Relaxed structures: Ta2W2GeSi7

The amount of As in Ta2W2GeSi7 was varied, by putting it in place of one Si atom (site 5 of 7) in cells of 48 and 12 atoms. In each cell the atoms and the lattice relaxed.

As substituting for Si (site 5 of 7) in Ta2W2GeSi7 (Cm), 3.57% As, relaxed in r2SCAN:
48
Lattice="0 9.2434 0 7.9961 4.6217 0.0006 -0.0007 -4.6217 -9.2171" pbc="T T T"
Si 1.298 0 -6.961
Ta 3.992 0 -6.898
Ge 2.659 2.318 -6.911
Si 5.323 2.309 -6.897
Ta 7.995 2.314 -6.901
Si 1.326 4.622 -6.892
Ta 3.998 4.622 -6.905
Ge 6.651 4.622 -6.903
Ge 2.659 6.926 -6.911
Si 5.323 6.934 -6.897
Ta 7.995 6.929 -6.901
Ge 6.655 9.243 -6.906
W 0.001 0 -4.57
As 2.681 0 -4.608
W 4.014 2.315 -4.569
Si 6.672 2.324 -4.594
Si 1.295 2.364 -4.563
W 0.013 4.622 -4.569
Si 2.686 4.622 -4.594
Si 5.323 4.622 -4.564
Si 1.295 6.879 -4.563
W 4.014 6.929 -4.569
Si 6.672 6.919 -4.594
Si 5.378 9.243 -4.561
Si 1.308 0 -2.264
W 0 2.306 -2.322
Si 2.68 2.319 -2.311
Si 5.331 2.311 -2.315
Si 1.334 4.622 -2.319
W 4 4.622 -2.321
Si 6.673 4.622 -2.315
W 0 6.938 -2.322
Si 2.68 6.925 -2.311
Si 5.331 6.933 -2.315
W 3.996 9.243 -2.329
Si 6.677 9.243 -2.312
Si 5.316 4.622 -0.052
Ta 0.004 0 -0.009
Si 1.315 2.311 -0.049
Ta 4.007 2.311 -0.022
Ta 0.003 4.622 -0.034
Si 2.676 4.622 -0.017
Si 1.315 6.933 -0.049
Ta 4.007 6.933 -0.022
Si 6.669 6.933 -0.013
Si 2.676 9.243 -0.013
Si 5.316 9.243 -0.043
Si 6.669 11.554 -0.013

As substituting for Si (site 5 of 7) in Ta2W2GeSi7 (Cm), 3.57% As, relaxed in PBEsol:
48
Lattice="0 9.2058 0 8.0029 4.6029 0.0003 -0.0003 -4.6029 -9.1824" pbc="T T T"
Si 1.302 0 -6.933
Ta 3.996 0 -6.871
Ge 2.659 2.307 -6.885
Si 5.329 2.3 -6.873
Ta 8.002 2.305 -6.875
Si 1.328 4.603 -6.868
Ta 4.002 4.603 -6.878
Ge 6.655 4.603 -6.879
Ge 2.659 6.898 -6.885
Si 5.329 6.906 -6.873
Ta 8.002 6.901 -6.875
Ge 6.66 9.206 -6.881
W 0.002 0 -4.553
As 2.679 0 -4.592
W 4.017 2.305 -4.553
Si 6.675 2.313 -4.579
W 0.013 4.603 -4.553
Si 2.685 4.603 -4.579
Si 5.331 4.603 -4.551
W 4.017 6.901 -4.553
Si 6.675 6.893 -4.579
Si 1.301 2.351 -4.55
Si 1.301 6.855 -4.55
Si 5.38 9.206 -4.549
Si 1.314 0 -2.258
W 0 2.296 -2.314
Si 2.679 2.308 -2.301
Si 5.339 2.302 -2.305
Si 1.338 4.603 -2.309
W 4.003 4.603 -2.313
Si 6.676 4.603 -2.305
W 0 6.909 -2.314
Si 2.679 6.898 -2.301
Si 5.339 6.904 -2.305
W 3.999 9.206 -2.32
Si 6.68 9.206 -2.303
Ta 0.004 0 -0.01
Si 1.319 2.301 -0.044
Ta 4.011 2.301 -0.023
Ta 0.004 4.603 -0.034
Si 2.676 4.603 -0.016
Si 5.323 4.603 -0.048
Si 1.319 6.904 -0.044
Ta 4.011 6.905 -0.023
Si 6.672 6.905 -0.011
Si 2.676 9.206 -0.01
Si 5.323 9.206 -0.041
Si 6.672 11.507 -0.011

As substituting for Si (site 5 of 7) in Ta2W2GeSi7 (Cm), 14.3% As, relaxed in r2SCAN:
12
Lattice="0 4.6441 0 -4.0034 -2.322 0.0007 -0.0017 0 9.2732" pbc="T T T"
Ge -1.335 0 2.305
Si -2.705 2.322 2.258
Ta -0.001 2.322 2.356
As -1.312 2.322 4.64
Si -2.66 0 4.691
W -3.995 2.322 4.694
W -4.001 0 6.918
Si -1.317 0 6.96
Si -2.696 2.322 6.998
Si -2.692 0 9.225
Ta -4.003 2.322 9.241
Si -1.32 2.322 9.267

As substituting for Si (site 5 of 7) in Ta2W2GeSi7 (Cm), 14.3% As, relaxed in PBEsol:
12
Lattice="0 4.6231 0 -4.0085 -2.3115 0.0005 -0.0011 0 9.2284" pbc="T T T"
Ge -1.341 0 2.295
Si -2.703 2.312 2.252
Ta -0.001 2.312 2.344
As -1.319 2.312 4.616
Si -2.662 0 4.663
W -3.999 2.312 4.668
W -4.006 0 6.885
Si -1.323 0 6.927
Si -2.692 2.312 6.962
Si -2.691 0 9.184
Ta -4.007 2.312 9.197
Si -1.324 2.312 9.223
